Computed properties of Cd3Zn3Ga2 (Amm2)

The starting structure is that of Cd3Ga (P6_3/mmc), with half of the Cd replaced by Zn in one ordered arrangement.

Method
We optimised the atoms and lattice with plane-wave PBEsol in VASP, keeping the symmetry. For comparison we relaxed it with the machine-learned potential MACE-MPA-0.

Computing times, on virtual CPUs of a shared server
Method | k-points | One run
PBEsol (VASP) | 7×7×7 | 2.1 min on 1 CPU
MACE-MPA-0 | n/a | under 1 s on 1 CPU
One run is the wall time to compute the 8-atom cell from scratch, at fixed geometry with those k-points, plus any analysis of its bands, orbitals and charges, which differs between methods.

A machine-learned potential finds that this structure, once disturbed, distorts and gains at least 20 meV per atom. The density of states is a broadened average over interpolated bands, and can be 20% or more from the value at the Fermi level itself.

Properties
Property | Method and value
Formation energy (eV/atom) | PBEsol gives 0.108, MACE-MPA-0 gives 0.078
Volume per atom (Å³) | PBEsol gives 18.02, MACE-MPA-0 gives 19.46
Density of states at E_F (states/eV per atom) | PBEsol gives 0.28

It has no band gap in PBEsol. With 10×9×9 k-points in place of 7×7×7, PBEsol gives a density of states at E_F of 0.33 states/eV per atom. SCAN in the program VASP has no result, as its relaxation didn't settle in 14 steps.

Stability
At 0 K, MACE-MPA-0 finds almost no stiffness against one strain. In PBEsol it is unstable against its elements.

Structure
The crystal is orthorhombic (Amm2). Its primitive cell in POSCAR format:
Cd3Zn3Ga2
1.0
5.1689 0 0
0 2.9009 4.806
0 -2.9009 4.806
Zn Ga Cd
3 2 3
Direct
0.5 0.1742 0.1742
0 0.8307 0.3263
0 0.3263 0.8307
0 0.3208 0.3208
0.5 0.6711 0.6711
0.5 0.1762 0.6755
0.5 0.6755 0.1762
0 0.8252 0.8252